Relaxed structures from a DFT study of interstitial C in As2Se3 (C2/m)

They can include metastable forms and reference structures, such as a clean host or a free molecule. Learned potentials proposed many of the starting structures, and made any amorphous part.

A periodic cell (As20CSe30, charge +4), relaxed in HSE06:
51
Lattice="-0.8078 0 9.4708 6.8407 -9.333 0.0162 6.8407 9.333 0.0162" pbc="T T T"
Se 4.782 -5.572 0.239
Se 4.975 1.874 0.347
Se 5.025 5.526 0.302
Se 4.914 -1.761 0.419
Se 12.088 0.048 0.377
As 9.674 0.197 1.209
As 9.536 -3.808 1.264
As 2.585 -1.692 1.353
As 2.633 1.905 1.43
As 9.396 3.991 1.452
Se 7.12 0.032 2.547
Se 7.059 -7.365 2.734
Se 6.936 3.801 2.674
Se 7.094 -3.578 2.753
Se 6.957 7.584 2.752
Se 3.257 -3.722 3.223
Se 3.346 0.029 3.244
Se 10.181 1.981 3.162
Se 10.344 -1.819 3.345
Se 3.376 3.776 3.276
As 7.99 -1.715 4.05
As 7.937 1.909 3.954
As 7.987 -5.508 4.094
As 1.129 0.093 4.118
As 7.832 5.672 4.062
As 11.517 -0.43 4.97
As 4.76 5.411 5.408
As 4.81 -1.789 5.497
As 4.82 1.85 5.482
As 4.835 -5.403 5.639
Se 2.54 -1.85 6.292
Se 9.517 0.046 6.314
Se 2.58 1.878 6.342
Se 9.38 -3.728 6.389
Se 5.791 7.352 6.457
Se 9.442 3.668 6.646
Se 5.958 -7.222 6.851
Se 5.751 -3.564 6.929
Se 5.747 0.031 6.865
Se 5.711 3.674 6.892
As 10.894 1.229 7.867
As 10.17 -2.164 8.139
As 3.294 0.115 8.231
As 3.34 3.632 8.225
As 3.211 -3.41 8.252
C 9.806 2.749 8.377
Se 8.108 1.951 8.981
Se 7.97 -1.883 9.171
Se 7.761 5.781 9.223
Se 7.813 -5.549 9.3
Se 0.97 0.127 9.254

A periodic cell (As20CSe30, charge +3, net moment 1 μB), relaxed in HSE06:
51
Lattice="-0.8078 0 9.4708 6.8407 -9.333 0.0162 6.8407 9.333 0.0162" pbc="T T T"
Se 5.08 -5.553 0.234
Se 5.08 -1.908 0.235
Se 11.833 0.078 0.341
Se 4.99 1.791 0.326
Se 4.772 5.6 0.639
As 8.419 -3.737 0.852
As 2.75 -1.935 1.346
As 9.569 0.196 1.34
As 2.725 1.671 1.323
As 9.591 3.804 1.362
C 10.117 -3.734 1.907
Se 7.203 3.73 2.728
Se 7.204 7.47 2.73
Se 7.109 -7.421 2.866
Se 7.11 -0.045 2.865
Se 10.297 -2.103 3.01
Se 3.454 3.968 2.996
Se 3.521 -3.733 3.224
Se 6.97 -3.73 3.155
Se 3.484 0.128 3.188
Se 10.323 1.737 3.208
As 1.255 0.003 4.095
As 8.093 1.864 4.11
As 8.137 5.599 4.111
As 8.167 -5.63 4.224
As 8.171 -1.835 4.222
As 4.873 -5.62 5.441
As 4.873 -1.845 5.441
As 11.897 -0.041 5.545
As 5.061 1.906 5.528
As 5.072 5.601 5.545
Se 2.645 -1.827 6.246
Se 9.649 -3.731 6.309
Se 9.62 -0.084 6.298
Se 2.783 1.954 6.276
Se 9.486 3.697 6.263
Se 5.87 -7.465 6.843
Se 5.78 -3.733 6.79
Se 5.87 -0.003 6.845
Se 5.972 3.74 6.913
Se 5.968 7.46 6.917
As 3.4 -3.735 8.131
As 10.197 -1.812 8.199
As 3.409 -0.069 8.195
As 10.251 1.932 8.212
As 3.361 3.674 8.185
Se 7.834 -5.682 8.937
Se 7.83 -1.789 8.941
Se 1.076 -0.078 9.214
Se 7.919 1.944 9.231
Se 7.912 5.599 9.302

A periodic cell (As20CSe30, charge +2), relaxed in HSE06:
51
Lattice="-0.8078 0 9.4708 6.8407 -9.333 0.0162 6.8407 9.333 0.0162" pbc="T T T"
Se 5.113 -5.541 0.236
Se 5.115 -1.916 0.229
Se 11.827 0.049 0.357
Se 4.979 1.836 0.35
Se 4.735 5.594 0.67
As 8.264 -3.732 0.791
As 2.778 -1.936 1.342
As 2.659 1.703 1.309
As 9.456 0.149 1.368
As 9.596 3.8 1.381
C 10.003 -3.75 1.841
Se 7.229 3.74 2.733
Se 7.228 7.48 2.742
Se 7.089 -7.447 2.816
Se 7.135 -0.028 2.833
Se 10.242 -2.126 2.945
Se 3.383 3.962 2.938
Se 3.486 0.185 3.171
Se 10.309 1.701 3.211
Se 3.545 -3.723 3.252
Se 6.919 -3.751 3.392
As 1.258 0.029 4.08
As 8.072 1.826 4.097
As 8.161 5.603 4.119
As 8.162 -5.642 4.261
As 8.268 -1.985 4.376
As 5.051 5.62 5.43
As 4.88 -5.626 5.463
As 4.902 -1.826 5.461
As 11.893 -0.024 5.525
As 5.049 1.919 5.518
Se 9.606 -3.72 6.168
Se 2.677 -1.793 6.242
Se 9.504 3.687 6.269
Se 9.643 -0.065 6.364
Se 2.803 1.939 6.351
Se 5.885 -7.481 6.843
Se 5.761 -3.727 6.846
Se 5.894 0.032 6.842
Se 6.016 3.795 6.793
Se 6.023 7.446 6.79
As 3.426 -3.747 8.154
As 10.249 -1.766 8.242
As 3.411 -0.057 8.174
As 10.256 1.909 8.243
As 3.414 3.654 8.267
Se 7.895 -5.668 8.875
Se 7.896 -1.777 8.894
Se 1.084 -0.109 9.193
Se 7.909 1.971 9.246
Se 7.892 5.598 9.355

A periodic cell (As20CSe30, charge +1, net moment 1 μB), relaxed in HSE06:
51
Lattice="-0.8078 0 9.4708 6.8407 -9.333 0.0162 6.8407 9.333 0.0162" pbc="T T T"
Se 5.123 -1.874 0.153
Se 5.037 -5.654 0.276
Se 11.849 0.001 0.292
Se 5.033 5.578 0.292
Se 4.939 1.882 0.368
As 2.832 -1.975 1.176
As 9.543 0.026 1.314
As 2.699 1.89 1.344
As 9.592 3.674 1.32
As 9.545 -3.652 1.377
Se 7.144 -3.606 2.683
Se 7.118 0.017 2.718
Se 7.136 3.734 2.74
Se 7.446 7.576 2.802
Se 6.974 -7.19 3.025
Se 3.544 -0.162 3.112
Se 3.555 -3.799 3.214
Se 10.317 -1.842 3.217
Se 10.283 1.855 3.245
Se 3.445 3.771 3.185
C 1.79 -0.533 3.592
As 8.083 -5.36 4.147
As 8.087 -1.792 4.084
As 8.048 1.868 4.082
As 8.197 5.493 4.096
As 0.797 0.555 4.764
As 4.729 1.804 5.217
As 4.726 -5.625 5.392
As 4.787 -1.886 5.361
As 4.755 5.581 5.418
As 11.625 -0.022 5.508
Se 2.43 1.823 6.109
Se 2.591 -1.895 6.335
Se 9.356 3.724 6.332
Se 9.405 -3.72 6.361
Se 9.385 -0.025 6.358
Se 5.741 0.048 6.615
Se 5.674 3.615 6.638
Se 5.754 -3.767 6.691
Se 5.737 7.432 6.804
Se 5.648 -7.434 6.863
As 3.362 -3.782 8.088
As 10.151 -1.824 8.164
As 3.342 -0.092 8.166
As 10.141 1.858 8.201
As 3.314 3.815 8.301
Se 7.862 -1.844 9.232
Se 1.08 -0.096 9.192
Se 7.919 5.544 9.169
Se 7.86 -5.579 9.281
Se 7.816 1.87 9.274

A periodic cell (As20CSe30), relaxed in HSE06:
51
Lattice="-0.8078 0 9.4708 6.8407 -9.333 0.0162 6.8407 9.333 0.0162" pbc="T T T"
Se 5.044 5.395 0.075
Se 4.894 1.786 0.221
Se 11.821 -0.048 0.321
Se 4.946 -5.628 0.36
Se 4.907 -1.863 0.353
As 9.534 0.054 1.203
As 9.545 -3.929 1.272
As 2.547 1.891 1.291
As 9.486 3.742 1.345
As 2.64 -1.852 1.428
Se 7.043 3.662 2.68
Se 7.101 -0.11 2.831
Se 7.053 7.377 2.773
Se 7.117 -7.515 2.934
Se 7.246 -3.685 2.852
Se 3.415 -3.806 3.136
Se 10.224 1.861 3.132
Se 3.452 -0.142 3.187
Se 3.518 3.657 3.158
Se 10.42 -1.763 3.362
As 8.02 5.526 4.023
As 8.012 1.836 4.063
As 8.187 -5.645 4.164
As 8.127 -1.865 4.241
As 1.306 -0.057 4.219
As 4.66 6.107 5.041
As 11.582 0.241 5.404
As 4.961 -5.563 5.506
As 4.828 -1.939 5.505
As 4.832 1.718 5.641
Se 2.491 1.65 6.121
Se 9.514 -3.749 6.225
Se 2.566 -2.024 6.268
Se 9.383 0.058 6.343
Se 9.546 3.685 6.308
Se 6.325 4.322 6.477
Se 5.765 7.692 6.528
Se 5.817 -7.407 6.874
Se 5.855 -3.743 6.856
C 5.041 3.186 6.918
Se 5.707 -0.188 6.975
As 3.465 3.591 8.019
As 10.155 -1.923 8.151
As 3.175 -0.113 8.221
As 10.178 1.888 8.177
As 3.269 -3.784 8.254
Se 7.917 -1.978 9.13
Se 0.898 -0.029 9.244
Se 7.845 1.788 9.175
Se 7.821 5.521 9.163
Se 7.571 -5.623 9.475

A periodic cell (As20CSe30, charge -1, net moment 1 μB), relaxed in HSE06:
51
Lattice="-0.8078 0 9.4708 6.8407 -9.333 0.0162 6.8407 9.333 0.0162" pbc="T T T"
Se 5.018 5.418 0.089
Se 4.913 -5.653 0.345
Se 4.959 -1.88 0.348
Se 4.876 1.808 0.259
Se 11.771 -0.053 0.369
As 9.486 -3.922 1.256
As 2.566 1.898 1.308
As 9.437 3.698 1.272
As 2.68 -1.877 1.442
As 9.528 -0.03 1.358
Se 7.021 3.694 2.687
Se 7.108 7.415 2.732
Se 7.205 -3.713 2.807
Se 7.038 -0.061 2.819
Se 7.102 -7.522 2.941
Se 3.428 -3.809 3.138
Se 10.177 1.857 3.119
Se 10.328 -1.765 3.2
Se 3.486 -0.107 3.232
Se 3.49 3.661 3.158
As 8.046 5.549 4.011
As 8.16 -5.636 4.147
As 7.969 1.857 4.067
As 8.136 -1.85 4.154
As 1.322 -0.057 4.209
As 4.941 6.015 5.21
As 11.593 0.193 5.403
As 4.967 -5.574 5.503
As 4.831 -1.936 5.488
As 4.786 1.755 5.634
Se 9.66 -3.752 6.172
Se 2.455 1.647 6.181
Se 2.58 -2.001 6.282
Se 9.378 0.045 6.303
Se 9.553 3.699 6.261
Se 6.322 4.356 6.486
Se 5.825 7.742 6.655
Se 5.816 -7.438 6.84
Se 5.862 -3.747 6.849
Se 5.728 -0.173 6.91
C 5.026 3.156 6.936
As 3.447 3.592 7.973
As 10.144 -1.961 8.191
As 3.198 -0.099 8.244
As 10.092 1.851 8.189
As 3.289 -3.762 8.26
Se 7.89 -2.011 9.14
Se 7.813 1.836 9.142
Se 0.931 -0.046 9.243
Se 7.845 5.614 9.196
Se 7.552 -5.665 9.464

A periodic cell (As20CSe30, charge -2), relaxed in HSE06:
51
Lattice="-0.8078 0 9.4708 6.8407 -9.333 0.0162 6.8407 9.333 0.0162" pbc="T T T"
Se 5.019 -5.55 0.228
Se 5.025 -1.922 0.227
Se 11.939 0.09 0.311
Se 5.101 1.78 0.295
Se 5.041 5.607 0.283
As 2.734 -1.91 1.236
As 9.569 3.768 1.247
As 9.649 -3.719 1.359
As 9.395 0.08 1.385
As 2.55 1.784 1.362
Se 7.152 -7.578 2.597
Se 7.15 0.107 2.601
Se 7.129 3.797 2.636
Se 7.135 7.402 2.636
Se 7.326 -3.732 2.904
Se 10.562 -1.785 3.01
Se 3.731 3.658 3.006
Se 3.494 -3.735 3.138
Se 3.394 -0.05 3.266
Se 10.233 1.914 3.271
As 1.114 -0.017 3.972
As 7.954 1.881 3.987
As 8.091 5.598 4.03
As 8.6 -5.293 4.341
As 8.601 -2.175 4.343
As 4.688 5.587 4.858
C 9.561 -3.736 5.214
As 4.662 -5.636 5.323
As 4.651 -1.831 5.316
As 11.585 0.013 5.4
As 4.737 1.85 5.371
Se 2.481 -1.859 6.269
Se 9.389 -0.006 6.329
Se 2.548 1.872 6.319
Se 9.327 3.727 6.277
Se 5.542 3.882 6.527
Se 5.537 7.318 6.54
Se 5.756 -7.448 6.679
Se 5.57 -3.732 6.683
Se 5.754 -0.018 6.669
Se 8.867 -3.732 6.984
As 3.256 -3.732 7.956
As 10.129 -1.822 8.233
As 3.282 3.683 8.224
As 3.441 0.055 8.277
As 10.275 1.809 8.292
Se 1.075 -0.028 9.145
Se 7.911 1.897 9.158
Se 7.817 5.604 9.191
Se 7.839 -5.676 9.335
Se 7.835 -1.803 9.341

A periodic cell (As20CSe30, net moment 2 μB), relaxed in HSE06:
51
Lattice="-0.8078 0 9.4708 6.8407 -9.333 0.0162 6.8407 9.333 0.0162" pbc="T T T"
Se 5.054 5.389 0.098
Se 11.8 -0.049 0.331
Se 4.925 1.805 0.277
Se 4.937 -5.641 0.352
Se 4.947 -1.894 0.35
As 9.562 -3.91 1.251
As 9.528 -0.025 1.308
As 2.606 1.865 1.299
As 9.475 3.698 1.336
As 2.667 -1.885 1.412
Se 7.213 -3.728 2.72
Se 7.037 3.702 2.734
Se 7.102 -7.491 2.822
Se 7.061 -0.063 2.79
Se 7.075 7.421 2.756
Se 10.198 1.851 3.148
Se 3.43 -3.793 3.157
Se 10.341 -1.791 3.235
Se 3.436 -0.082 3.202
Se 3.473 3.652 3.178
As 8.117 -5.615 4.104
As 8.122 -1.881 4.109
As 1.244 -0.041 4.109
As 7.993 1.84 4.076
As 8.055 5.555 4.05
As 4.829 6.004 5.182
As 11.586 0.203 5.405
As 4.92 -5.58 5.502
As 4.834 -1.939 5.506
As 4.757 1.752 5.637
Se 9.585 -3.778 6.221
Se 2.577 -1.953 6.305
Se 9.383 0.009 6.34
Se 2.457 1.695 6.262
Se 9.504 3.705 6.286
Se 6.291 4.409 6.579
Se 5.784 7.718 6.608
Se 5.788 -7.429 6.857
Se 5.827 -3.759 6.866
Se 5.726 -0.165 6.922
C 5.06 3.15 6.938
As 3.494 3.549 8.028
As 10.151 -1.916 8.144
As 3.274 -3.78 8.246
As 3.222 -0.121 8.235
As 10.121 1.861 8.212
Se 7.9 -1.979 9.155
Se 0.938 -0.053 9.237
Se 7.83 1.821 9.188
Se 7.825 5.586 9.214
Se 7.712 -5.64 9.346

A periodic cell (As20CSe30, charge +4), relaxed in DD-RSH-CAM:
51
Lattice="-0.8078 0 9.4708 6.8407 -9.333 0.0162 6.8407 9.333 0.0162" pbc="T T T"
Se 4.784 -5.567 0.23
Se 4.983 1.876 0.343
Se 5.03 5.529 0.297
Se 4.924 -1.765 0.417
Se 12.09 0.032 0.376
As 9.668 0.181 1.223
As 9.531 -3.802 1.266
As 2.583 -1.702 1.36
As 2.63 1.906 1.43
As 9.388 3.98 1.454
Se 7.122 0.03 2.549
Se 7.064 -7.368 2.738
Se 7.093 -3.584 2.747
Se 6.943 3.8 2.674
Se 6.962 7.587 2.75
Se 3.263 -3.72 3.234
Se 3.359 0.025 3.248
Se 10.191 1.98 3.173
Se 10.354 -1.825 3.337
Se 3.386 3.78 3.282
As 7.941 1.907 3.967
As 7.99 -5.509 4.104
As 7.993 -1.724 4.053
As 1.141 0.091 4.134
As 7.835 5.677 4.076
As 11.518 -0.41 4.972
As 4.755 5.421 5.397
As 4.8 -1.786 5.481
As 4.815 1.852 5.468
As 4.838 -5.404 5.619
Se 2.524 -1.848 6.286
Se 9.5 0.045 6.312
Se 2.572 1.878 6.332
Se 9.37 -3.728 6.383
Se 5.781 7.365 6.476
Se 9.441 3.673 6.642
Se 5.966 -7.226 6.842
Se 5.744 -3.562 6.924
Se 5.741 0.031 6.862
Se 5.707 3.679 6.888
As 10.894 1.226 7.867
As 10.172 -2.145 8.135
As 3.219 -3.424 8.247
As 3.301 0.11 8.228
As 3.344 3.641 8.219
C 9.806 2.749 8.375
Se 8.108 1.957 8.99
Se 7.959 -1.878 9.175
Se 7.755 5.776 9.226
Se 7.803 -5.552 9.302
Se 0.966 0.126 9.259

A periodic cell (As20CSe30, charge +3, net moment 1 μB), relaxed in DD-RSH-CAM:
51
Lattice="-0.8078 0 9.4708 6.8407 -9.333 0.0162 6.8407 9.333 0.0162" pbc="T T T"
Se 5.092 -5.553 0.244
Se 5.09 -1.907 0.242
Se 11.847 0.068 0.33
Se 5.005 1.799 0.315
Se 4.77 5.599 0.633
As 8.397 -3.737 0.856
As 9.556 0.166 1.338
As 2.711 1.701 1.321
As 2.751 -1.924 1.351
As 9.593 3.793 1.366
C 10.115 -3.734 1.896
Se 7.215 3.734 2.726
Se 7.214 7.466 2.728
Se 7.129 -7.426 2.849
Se 7.13 -0.042 2.846
Se 10.305 -2.104 3.014
Se 3.46 3.969 3.001
Se 3.535 -3.734 3.238
Se 6.964 -3.729 3.206
Se 3.491 0.125 3.193
Se 10.331 1.741 3.213
As 1.259 0.003 4.102
As 8.097 1.863 4.117
As 8.144 5.6 4.127
As 8.176 -5.639 4.24
As 8.181 -1.826 4.239
As 4.853 -5.615 5.424
As 4.853 -1.848 5.424
As 11.899 -0.033 5.523
As 5.063 1.9 5.505
As 5.053 5.6 5.531
Se 9.616 -3.733 6.293
Se 2.626 -1.836 6.256
Se 9.622 -0.074 6.306
Se 2.785 1.946 6.283
Se 9.467 3.705 6.272
Se 5.866 -7.461 6.838
Se 5.775 -3.731 6.775
Se 5.867 -0.005 6.841
Se 5.974 3.745 6.908
Se 5.968 7.454 6.912
As 3.402 -3.735 8.132
As 10.208 -1.814 8.201
As 3.409 -0.065 8.195
As 10.251 1.931 8.213
As 3.373 3.675 8.187
Se 7.83 -5.7 8.944
Se 7.824 -1.77 8.948
Se 1.07 -0.076 9.213
Se 7.912 1.94 9.23
Se 7.908 5.599 9.299

A periodic cell (As20CSe30, charge +2), relaxed in DD-RSH-CAM:
51
Lattice="-0.8078 0 9.4708 6.8407 -9.333 0.0162 6.8407 9.333 0.0162" pbc="T T T"
Se 5.124 -5.543 0.24
Se 5.126 -1.912 0.236
Se 11.842 0.04 0.348
Se 4.991 1.846 0.336
Se 4.731 5.595 0.667
As 8.251 -3.732 0.803
As 2.78 -1.919 1.348
As 2.647 1.726 1.314
As 9.451 0.125 1.36
As 9.603 3.782 1.381
C 10.002 -3.748 1.842
Se 7.244 3.752 2.732
Se 7.249 7.469 2.743
Se 7.118 -7.453 2.805
Se 7.156 -0.028 2.817
Se 10.254 -2.127 2.964
Se 3.395 3.966 2.96
Se 3.5 0.174 3.182
Se 10.319 1.706 3.221
Se 3.563 -3.728 3.266
Se 6.938 -3.748 3.378
As 1.27 0.024 4.092
As 8.073 1.83 4.096
As 8.175 5.601 4.149
As 8.168 -5.646 4.273
As 8.268 -1.969 4.379
As 4.86 -5.621 5.44
As 4.882 -1.829 5.441
As 5.039 5.62 5.423
As 11.889 -0.027 5.504
As 5.047 1.918 5.497
Se 9.572 -3.714 6.154
Se 2.656 -1.799 6.249
Se 2.796 1.946 6.342
Se 9.485 3.689 6.278
Se 9.634 -0.066 6.356
Se 5.879 -7.48 6.832
Se 5.76 -3.726 6.823
Se 5.884 0.03 6.84
Se 6.009 3.801 6.807
Se 6.018 7.435 6.802
As 3.42 -3.745 8.149
As 10.249 -1.768 8.239
As 3.416 -0.048 8.183
As 10.264 1.903 8.241
As 3.405 3.659 8.261
Se 7.871 -5.702 8.902
Se 7.874 -1.75 8.91
Se 1.074 -0.102 9.198
Se 7.907 1.963 9.234
Se 7.898 5.598 9.352

A periodic cell (As20CSe30, charge +1, net moment 1 μB), relaxed in DD-RSH-CAM:
51
Lattice="-0.8078 0 9.4708 6.8407 -9.333 0.0162 6.8407 9.333 0.0162" pbc="T T T"
Se 5.13 -1.873 0.149
Se 5.042 -5.652 0.273
Se 11.854 -0.002 0.287
Se 5.042 5.58 0.289
Se 4.945 1.879 0.365
As 2.831 -1.973 1.177
As 9.537 0.022 1.32
As 2.694 1.888 1.345
As 9.585 3.676 1.324
As 9.54 -3.656 1.379
Se 7.152 -3.611 2.687
Se 7.123 0.015 2.722
Se 7.142 3.737 2.743
Se 7.454 7.579 2.794
Se 6.975 -7.195 3.018
Se 3.546 -0.162 3.118
Se 3.566 -3.797 3.219
Se 10.329 -1.839 3.222
Se 10.295 1.854 3.249
Se 3.46 3.772 3.191
C 1.788 -0.532 3.597
As 8.095 -1.793 4.1
As 8.055 1.867 4.096
As 8.202 5.493 4.111
As 8.091 -5.367 4.159
As 0.783 0.548 4.769
As 4.724 1.806 5.209
As 4.786 -1.885 5.35
As 4.717 -5.627 5.373
As 4.751 5.581 5.405
As 11.617 -0.026 5.494
Se 2.42 1.831 6.115
Se 2.583 -1.894 6.327
Se 9.342 3.724 6.326
Se 9.395 -3.72 6.353
Se 9.372 -0.022 6.354
Se 5.736 0.052 6.62
Se 5.673 3.619 6.64
Se 5.746 -3.774 6.69
Se 5.728 7.431 6.805
Se 5.642 -7.435 6.857
As 3.371 -3.778 8.085
As 10.158 -1.829 8.162
As 3.35 -0.084 8.159
As 10.144 1.858 8.196
As 3.324 3.81 8.293
Se 7.856 -1.846 9.237
Se 1.075 -0.092 9.194
Se 7.913 5.546 9.175
Se 7.857 -5.576 9.282
Se 7.808 1.87 9.277

A periodic cell (As20CSe30), relaxed in DD-RSH-CAM:
51
Lattice="-0.8078 0 9.4708 6.8407 -9.333 0.0162 6.8407 9.333 0.0162" pbc="T T T"
Se 5.045 5.414 0.095
Se 4.914 1.793 0.229
Se 4.961 -5.632 0.348
Se 4.922 -1.868 0.341
Se 11.833 -0.045 0.325
As 9.527 0.04 1.216
As 9.532 -3.93 1.283
As 2.553 1.883 1.286
As 9.483 3.724 1.341
As 2.638 -1.865 1.424
Se 7.059 3.666 2.681
Se 7.246 -3.689 2.832
Se 7.108 -0.103 2.83
Se 7.065 7.383 2.791
Se 7.138 -7.513 2.931
Se 3.435 -3.813 3.141
Se 10.225 1.855 3.136
Se 3.462 -0.131 3.189
Se 3.521 3.645 3.166
Se 10.422 -1.773 3.356
As 8.037 5.532 4.04
As 8.016 1.842 4.082
As 8.184 -5.642 4.179
As 8.135 -1.87 4.234
As 1.316 -0.059 4.225
As 4.654 6.092 5.046
As 11.566 0.232 5.379
As 4.958 -5.571 5.491
As 4.818 -1.931 5.482
As 4.826 1.728 5.636
Se 2.482 1.659 6.13
Se 9.499 -3.754 6.219
Se 2.554 -2.003 6.263
Se 9.367 0.058 6.332
Se 9.532 3.694 6.298
Se 6.323 4.328 6.475
Se 5.75 7.691 6.519
Se 5.843 -3.738 6.847
Se 5.798 -7.42 6.88
C 5.035 3.19 6.919
Se 5.71 -0.184 6.967
As 3.46 3.6 8.027
As 3.283 -3.786 8.244
As 10.16 -1.922 8.153
As 3.188 -0.102 8.219
As 10.183 1.884 8.177
Se 7.898 -1.981 9.145
Se 0.896 -0.037 9.241
Se 7.834 1.787 9.182
Se 7.813 5.522 9.171
Se 7.565 -5.623 9.475

A periodic cell (As20CSe30, charge -1, net moment 1 μB), relaxed in DD-RSH-CAM:
51
Lattice="-0.8078 0 9.4708 6.8407 -9.333 0.0162 6.8407 9.333 0.0162" pbc="T T T"
Se 5.017 5.429 0.108
Se 4.925 -5.655 0.338
Se 4.97 -1.89 0.34
Se 4.894 1.808 0.267
Se 11.787 -0.044 0.357
As 9.482 -3.923 1.265
As 9.516 -0.035 1.345
As 2.567 1.894 1.301
As 9.436 3.694 1.285
As 2.675 -1.885 1.439
Se 7.036 3.697 2.688
Se 7.215 -3.713 2.795
Se 7.049 -0.065 2.821
Se 7.118 7.421 2.753
Se 7.121 -7.521 2.939
Se 3.444 -3.817 3.14
Se 10.181 1.85 3.121
Se 10.339 -1.778 3.205
Se 3.495 -0.096 3.234
Se 3.494 3.651 3.161
As 8.055 5.553 4.027
As 7.975 1.859 4.082
As 8.158 -5.632 4.16
As 8.142 -1.857 4.163
As 1.331 -0.056 4.22
As 4.921 6.004 5.19
As 11.574 0.198 5.386
As 4.961 -5.58 5.49
As 4.819 -1.931 5.467
As 4.783 1.767 5.628
Se 9.641 -3.766 6.172
Se 2.448 1.659 6.187
Se 2.564 -1.985 6.273
Se 9.357 0.04 6.295
Se 9.535 3.707 6.255
Se 6.327 4.361 6.492
Se 5.801 7.74 6.63
Se 5.8 -7.444 6.85
Se 5.852 -3.745 6.848
Se 5.729 -0.168 6.902
C 5.035 3.155 6.944
As 3.453 3.593 7.989
As 3.301 -3.769 8.249
As 10.15 -1.957 8.184
As 3.212 -0.093 8.24
As 10.103 1.856 8.188
Se 7.872 -2.008 9.145
Se 0.927 -0.05 9.242
Se 7.805 1.833 9.153
Se 7.838 5.612 9.204
Se 7.543 -5.662 9.463

A periodic cell (As20CSe30, charge -2), relaxed in DD-RSH-CAM:
51
Lattice="-0.8078 0 9.4708 6.8407 -9.333 0.0162 6.8407 9.333 0.0162" pbc="T T T"
Se 5.025 -5.552 0.222
Se 5.029 -1.918 0.219
Se 11.931 0.101 0.326
Se 5.091 1.768 0.31
Se 5.053 5.605 0.282
As 2.722 -1.906 1.249
As 9.558 3.763 1.258
As 9.629 -3.719 1.358
As 9.416 0.07 1.383
As 2.571 1.792 1.36
Se 7.151 -7.566 2.606
Se 7.15 0.096 2.609
Se 7.138 3.792 2.644
Se 7.142 7.409 2.643
Se 7.308 -3.733 2.897
Se 10.58 -1.785 3.026
Se 3.748 3.657 3.022
Se 3.503 -3.736 3.152
Se 3.406 -0.045 3.263
Se 10.243 1.909 3.267
As 1.119 -0.003 3.983
As 7.958 1.868 3.998
As 8.095 5.599 4.045
As 8.588 -5.296 4.332
As 8.591 -2.172 4.334
As 4.68 5.584 4.849
C 9.557 -3.737 5.207
As 4.654 -5.636 5.315
As 4.641 -1.83 5.308
As 11.596 0.012 5.398
As 4.747 1.85 5.372
Se 2.466 -1.855 6.265
Se 9.382 -0.012 6.314
Se 2.538 1.879 6.302
Se 9.314 3.722 6.273
Se 5.549 3.877 6.529
Se 5.543 7.322 6.542
Se 5.758 -7.442 6.688
Se 5.566 -3.731 6.669
Se 5.758 -0.023 6.677
Se 8.866 -3.731 6.979
As 3.262 -3.733 7.974
As 10.146 -1.831 8.223
As 3.298 3.692 8.212
As 3.434 0.047 8.251
As 10.267 1.818 8.268
Se 1.063 -0.027 9.153
Se 7.897 1.896 9.164
Se 7.801 5.604 9.195
Se 7.837 -5.667 9.331
Se 7.834 -1.809 9.334

A periodic cell (As20CSe30, net moment 2 μB), relaxed in DD-RSH-CAM:
51
Lattice="-0.8078 0 9.4708 6.8407 -9.333 0.0162 6.8407 9.333 0.0162" pbc="T T T"
Se 5.062 5.399 0.099
Se 4.943 -5.642 0.345
Se 4.954 -1.897 0.347
Se 11.806 -0.05 0.327
Se 4.931 1.802 0.277
As 9.556 -3.903 1.259
As 9.519 -0.027 1.308
As 2.601 1.859 1.306
As 9.468 3.698 1.34
As 2.661 -1.888 1.412
Se 7.222 -3.727 2.725
Se 7.046 3.703 2.734
Se 7.111 -7.492 2.825
Se 7.069 -0.065 2.788
Se 7.084 7.421 2.756
Se 3.443 -3.792 3.163
Se 10.354 -1.792 3.234
Se 3.447 -0.079 3.205
Se 10.208 1.851 3.153
Se 3.485 3.651 3.18
As 8.127 -5.617 4.12
As 8.129 -1.881 4.123
As 1.253 -0.041 4.125
As 7.998 1.839 4.087
As 8.064 5.556 4.064
As 4.826 5.994 5.162
As 11.576 0.197 5.391
As 4.917 -5.58 5.491
As 4.826 -1.933 5.49
As 4.752 1.766 5.627
Se 9.576 -3.781 6.212
Se 2.564 -1.952 6.298
Se 9.367 0.009 6.332
Se 2.445 1.697 6.26
Se 9.495 3.705 6.278
Se 6.295 4.411 6.585
Se 5.773 7.707 6.604
Se 5.779 -7.435 6.857
Se 5.82 -3.755 6.863
Se 5.719 -0.157 6.916
C 5.057 3.153 6.942
As 3.49 3.553 8.033
As 10.157 -1.917 8.14
As 3.281 -3.782 8.24
As 3.229 -0.119 8.233
As 10.126 1.859 8.209
Se 7.892 -1.978 9.157
Se 0.932 -0.056 9.239
Se 7.821 1.82 9.194
Se 7.818 5.583 9.217
Se 7.703 -5.64 9.351

A periodic cell (As20CSe30, charge +3, atomic moments summing to 0.7 μB), relaxed in r2SCAN+rVV10:
51
Lattice="-0.8078 0 9.4708 6.8407 -9.333 0.0162 6.8407 9.333 0.0162" pbc="T T T"
Se 5.092 -5.556 0.258
Se 5.093 -1.906 0.257
Se 5.037 1.794 0.344
Se 11.88 0.075 0.36
Se 4.803 5.601 0.626
As 8.387 -3.737 0.845
As 2.721 -1.919 1.345
As 9.567 0.152 1.337
As 2.722 1.714 1.321
As 9.561 3.786 1.362
C 10.123 -3.734 1.892
Se 7.166 3.734 2.719
Se 7.167 7.468 2.721
Se 7.087 -7.421 2.815
Se 7.09 -0.048 2.81
Se 10.301 -2.094 3.029
Se 3.459 3.959 3.014
Se 3.514 -3.733 3.218
Se 6.917 -3.731 3.215
Se 3.482 0.125 3.205
Se 10.323 1.739 3.223
As 1.23 0.009 4.09
As 8.068 1.858 4.102
As 8.126 5.6 4.122
As 8.135 -5.649 4.221
As 8.137 -1.817 4.22
As 4.88 -5.634 5.435
As 4.88 -1.831 5.436
As 11.914 -0.051 5.536
As 5.076 1.92 5.519
As 5.096 5.6 5.555
Se 2.646 -1.821 6.246
Se 9.656 -3.73 6.31
Se 9.617 -0.081 6.283
Se 2.779 1.95 6.262
Se 9.488 3.69 6.263
Se 5.901 -7.479 6.85
Se 5.79 -3.733 6.796
Se 5.896 0.013 6.855
Se 6.006 3.741 6.936
Se 6.001 7.458 6.937
As 3.408 -3.735 8.141
As 10.216 -1.809 8.194
As 3.422 -0.05 8.198
As 10.266 1.914 8.215
As 3.383 3.674 8.181
Se 7.851 -5.695 8.93
Se 7.842 -1.776 8.934
Se 1.053 -0.049 9.2
Se 7.896 1.914 9.218
Se 7.876 5.598 9.286
